Relaxed structures: TiTaW2

In TiTaW2, every W atom was replaced by Nb or Re. Each began in the structure of TiTaW2, and the atoms and the lattice relaxed within its symmetry.

TiTaW2 (P4mm), relaxed in PBE (VASP):
{"group": "P4mm", "cell": {"a": 3.193, "c": 6.557}, "sites": [["Ta", "1a", 0, 0, 0.0063], ["Ti", "1b", 0.5, 0.5, 0.7416], ["W", "1a", 0, 0, 0.4926], ["W", "1b", 0.5, 0.5, 0.2594]]}

TiTaNb2 (P4mm), relaxed in PBE (VASP):
{"group": "P4mm", "cell": {"a": 3.295, "c": 6.58}, "sites": [["Nb", "1a", 0, 0, 0.4965], ["Nb", "1b", 0.5, 0.5, 0.251], ["Ta", "1a", 0, 0, 0.0039], ["Ti", "1b", 0.5, 0.5, 0.7486]]}

TiTaRe2 (P4mm), relaxed in PBE (VASP):
{"group": "P4mm", "cell": {"a": 3.15, "c": 6.396}, "sites": [["Re", "1a", 0, 0, 0.4973], ["Re", "1b", 0.5, 0.5, 0.2578], ["Ta", "1a", 0, 0, 0.0021], ["Ti", "1b", 0.5, 0.5, 0.7428]]}

TiTaRe2 (P4mm), relaxed in r2SCAN (our DFT code):
{"group": "P4mm", "cell": {"a": 3.139, "c": 6.364}, "sites": [["Re", "1a", 0, 0, 0.4963], ["Re", "1b", 0.5, 0.5, 0.258], ["Ta", "1a", 0, 0, 0.0029], ["Ti", "1b", 0.5, 0.5, 0.7428]]}

TiTaNb2 (P4mm), held on the lattice of TiTaW2, relaxed in PBEsol (our DFT code):
{"group": "P4mm", "cell": {"a": 3.16, "c": 6.472}, "sites": [["Nb", "1a", 0, 0, 0.499], ["Nb", "1b", 0.5, 0.5, 0.2519], ["Ta", "1a", 0, 0, 0.0011], ["Ti", "1b", 0.5, 0.5, 0.748]]}

TiTaNb2 (P4mm), held on the lattice of TiTaW2, relaxed in PBE (VASP):
{"group": "P4mm", "cell": {"a": 3.193, "c": 6.557}, "sites": [["Nb", "1a", 0, 0, 0.4985], ["Nb", "1b", 0.5, 0.5, 0.252], ["Ta", "1a", 0, 0, 0.0017], ["Ti", "1b", 0.5, 0.5, 0.7478]]}

TiTaNb2 (P4mm), held on the lattice of TiTaW2, relaxed in r2SCAN (our DFT code):
{"group": "P4mm", "cell": {"a": 3.174, "c": 6.561}, "sites": [["Nb", "1a", 0, 0, 0.4972], ["Nb", "1b", 0.5, 0.5, 0.252], ["Ta", "1a", 0, 0, 0.003], ["Ti", "1b", 0.5, 0.5, 0.7478]]}
